Relaxed structures: MgTiNb2O8

In MgTiNb2O8, one Nb atom in 4 (8-fold site) was replaced by Ge or Ta. All runs used one cell of 24 atoms, in which the atoms and the lattice relaxed.

MgTiNb2O8 (C2), relaxed in vdW-DF3-opt2 (Quantum ESPRESSO):
{"group": "C2", "cell": {"a": 6.574, "b": 10.613, "c": 4.85, "beta": 131.92}, "sites": [["Mg", "2a", 0, 0.1176, 0], ["Nb", "2a", 0, 0.6433, 0], ["Nb", "2b", 0, 0.3786, 0.5], ["O", "4c", 0.1771, 0.5405, 0.9055], ["O", "4c", 0.203, 0.9524, 0.4557], ["O", "4c", 0.2379, 0.2157, 0.501], ["O", "4c", 0.2482, 0.7959, 0.0052], ["Ti", "2b", 0, 0.8515, 0.5]]}

MgTiNb2O8 (C2), relaxed in PBE0 (our DFT code):
{"group": "C2", "cell": {"a": 6.498, "b": 10.667, "c": 4.829, "beta": 131.62}, "sites": [["Mg", "2a", 0, 0.1261, 0], ["Nb", "2a", 0, 0.6411, 0], ["Nb", "2b", 0, 0.3776, 0.5], ["O", "4c", 0.1827, 0.5429, 0.9098], ["O", "4c", 0.2104, 0.9486, 0.4684], ["O", "4c", 0.2437, 0.2145, 0.5084], ["O", "4c", 0.2478, 0.2973, 0.9918], ["Ti", "2b", 0, 0.8484, 0.5]]}

Ge substituting for Nb (8-fold site) in MgTiNb2O8 (C2), 1 in 4, spin-polarized, relaxed in r2SCAN (our DFT code):
24
Lattice="3.6593 5.6107 -0.0844 3.6593 -5.6107 -0.0844 -0.125 0 -6.329" pbc="T T T"
O 5.322 -2.386 -6.403
O 5.412 0.635 -6.376
O 1.701 0.738 -6.276
O 3.513 -0.635 -4.926
Ti 5.395 1.707 -4.873
O 3.582 -3.335 -4.846
Ge 1.736 1.843 -4.789
O 3.549 2.275 -4.816
O 3.618 4.976 -4.737
O 5.378 0.635 -3.37
O 5.468 -2.386 -3.343
O 1.771 0.738 -3.302
O 1.742 -2.418 -3.163
Mg 3.596 -1.639 -3.243
Nb 3.617 4.003 -3.229
O 3.634 -3.358 -1.664
Nb 5.458 1.508 -1.709
O 3.622 2.253 -1.67
O 3.579 5.093 -1.736
O 3.677 -0.518 -1.598
Ti 1.798 1.548 -1.624
O 1.855 -2.418 -0.085
Nb 3.639 -1.607 -0.104
Mg 3.66 3.971 -0.09

Ge substituting for Nb (8-fold site) in MgTiNb2O8 (C2), 1 in 4, spin-polarized, relaxed in PBEsol (our DFT code):
24
Lattice="3.6369 5.4978 -0.0816 3.6369 -5.4978 -0.0816 -0.1299 0 -6.3664" pbc="T T T"
O 5.287 -2.352 -6.467
O 5.395 0.596 -6.379
O 1.678 0.666 -6.333
O 3.493 -0.606 -4.965
O 3.56 -3.26 -4.883
Ti 5.358 1.666 -4.897
Ge 1.721 1.742 -4.816
O 3.519 2.237 -4.83
O 3.586 4.892 -4.748
O 5.321 0.596 -3.416
O 5.429 -2.352 -3.327
Mg 3.578 -1.552 -3.253
O 1.764 0.666 -3.299
O 1.732 -2.367 -3.158
Nb 3.587 3.93 -3.233
O 3.603 -3.283 -1.663
Nb 5.423 1.416 -1.714
O 3.606 2.215 -1.683
O 3.459 5.057 -1.749
O 3.749 -0.44 -1.597
Ti 1.786 1.517 -1.632
O 1.84 -2.367 -0.107
Nb 3.621 -1.568 -0.113
Mg 3.63 3.946 -0.093

Ge substituting for Nb (8-fold site) in MgTiNb2O8 (C2), 1 in 4, spin-polarized, relaxed in PBE0 (our DFT code) (doubtful: it relaxed to a cell whose proportions differ from the given one's by over 8%):
24
Lattice="3.7043 6.1421 -0.0811 3.7043 -6.1421 -0.0811 -0.1298 0 -6.2256" pbc="T T T"
O 5.41 -2.653 -6.269
O 5.429 0.892 -6.312
Mg 3.591 4.247 -6.289
O 1.724 1.067 -6.19
O 3.508 -0.855 -4.87
O 3.611 -3.64 -4.784
Ti 5.459 1.958 -4.791
Ge 1.755 2.211 -4.71
O 3.603 2.502 -4.716
O 3.706 5.287 -4.631
O 5.508 -2.653 -3.312
O 5.489 0.892 -3.27
Mg 3.623 -1.895 -3.212
O 1.785 1.067 -3.23
Nb 3.675 4.249 -3.194
O 1.774 -2.691 -3.129
Nb 5.524 1.852 -1.678
O 3.656 2.452 -1.664
O 3.694 5.279 -1.728
O 3.687 -3.69 -1.611
Ti 1.82 1.856 -1.597
O 3.65 -0.863 -1.547
O 1.865 -2.691 -0.065
Nb 3.669 -1.893 -0.081

Ta substituting for Nb (8-fold site) in MgTiNb2O8 (C2), 1 in 4, relaxed in r2SCAN (our DFT code):
24
Lattice="3.6024 5.2989 -0.0546 3.6024 -5.2989 -0.0546 -0.1779 0 -6.5711" pbc="T T T"
Nb 3.423 -1.492 -6.621
Mg 3.426 4.011 -6.623
O 5.207 -2.283 -6.542
O 5.364 0.513 -6.497
O 3.115 -0.422 -5.127
O 3.481 -3.134 -4.996
Ta 1.668 1.293 -4.956
Ti 5.27 1.575 -5.01
O 3.456 2.164 -4.969
O 0.22 -0.422 -4.784
O 5.334 -2.283 -3.479
O 5.177 0.513 -3.524
Mg 3.512 -1.288 -3.343
Nb 3.515 3.807 -3.345
O 1.692 -2.276 -3.228
O 1.853 0.514 -3.15
O 6.816 -0.449 -1.896
O 3.539 -3.141 -1.684
Nb 5.359 1.288 -1.725
Ti 1.757 1.567 -1.67
O 3.576 2.158 -1.711
O 3.902 -0.449 -1.553
O 1.66 0.514 -0.191
O 1.821 -2.276 -0.112

Ta substituting for Nb (8-fold site) in MgTiNb2O8 (C2), 1 in 4, relaxed in PBEsol (our DFT code):
24
Lattice="3.5984 5.2549 -0.0498 3.5984 -5.2549 -0.0498 -0.1863 0 -6.5635" pbc="T T T"
Nb 3.41 -1.525 -6.61
Mg 3.413 4.053 -6.611
O 5.214 -2.282 -6.515
O 5.4 0.491 -6.476
O 3.08 -0.401 -5.157
O 3.462 -3.099 -5.006
Ti 5.258 1.549 -4.997
Ta 1.66 1.278 -4.948
O 3.455 2.156 -4.939
O 0.239 -0.401 -4.738
O 5.302 -2.282 -3.48
O 5.116 0.491 -3.519
Mg 3.504 -1.202 -3.334
Nb 3.508 3.73 -3.335
O 1.708 -2.276 -3.204
O 1.899 0.49 -3.137
O 6.777 -0.423 -1.924
O 3.542 -3.105 -1.657
Nb 5.351 1.273 -1.716
Ti 1.753 1.543 -1.666
O 3.562 2.15 -1.724
O 3.925 -0.423 -1.508
O 1.606 0.49 -0.195
O 1.798 -2.276 -0.127

Ta substituting for Nb (8-fold site) in MgTiNb2O8 (C2), 1 in 4, relaxed in vdW-DF3-opt2 (Quantum ESPRESSO):
24
Lattice="3.6053 5.2877 -0.0514 3.6053 -5.2877 -0.0514 -0.1841 0 -6.5862" pbc="T T T"
O 5.225 -2.288 -6.551
Nb 3.42 -1.518 -6.634
Mg 3.422 4.06 -6.635
O 5.394 0.497 -6.501
O 3.103 -0.412 -5.16
O 3.477 -3.125 -5.023
Ta 1.665 1.285 -4.965
Ti 5.27 1.563 -5.017
O 3.457 2.163 -4.959
O 0.226 -0.412 -4.77
O 5.315 -2.288 -3.483
O 5.146 0.497 -3.532
Mg 3.512 -1.228 -3.347
Nb 3.515 3.77 -3.348
O 1.711 -2.282 -3.227
O 1.884 0.498 -3.152
O 6.807 -0.432 -1.918
O 3.546 -3.128 -1.667
Nb 5.362 1.282 -1.724
Ti 1.757 1.555 -1.672
O 3.573 2.159 -1.729
O 3.917 -0.432 -1.53
O 1.629 0.498 -0.192
O 1.803 -2.282 -0.118

Ta substituting for Nb (8-fold site) in MgTiNb2O8 (C2), 1 in 4, relaxed in PBE0 (our DFT code):
24
Lattice="3.6045 5.299 -0.0536 3.6045 -5.299 -0.0536 -0.1792 0 -6.526" pbc="T T T"
Nb 3.421 -1.507 -6.575
Mg 3.427 4.012 -6.577
O 5.206 -2.285 -6.499
O 5.366 0.53 -6.451
O 3.112 -0.431 -5.102
O 3.483 -3.139 -4.969
Ti 5.272 1.591 -4.975
Ta 1.668 1.295 -4.921
O 3.458 2.16 -4.927
O 0.224 -0.431 -4.74
O 5.338 -2.285 -3.451
O 5.179 0.53 -3.499
Mg 3.513 -1.287 -3.319
Nb 3.519 3.792 -3.321
O 1.692 -2.276 -3.207
O 1.855 0.527 -3.12
O 6.812 -0.461 -1.893
O 3.535 -3.151 -1.664
Nb 5.362 1.292 -1.712
Ti 1.757 1.585 -1.658
O 3.584 2.148 -1.706
O 3.912 -0.461 -1.531
O 1.66 0.527 -0.197
O 1.823 -2.276 -0.109
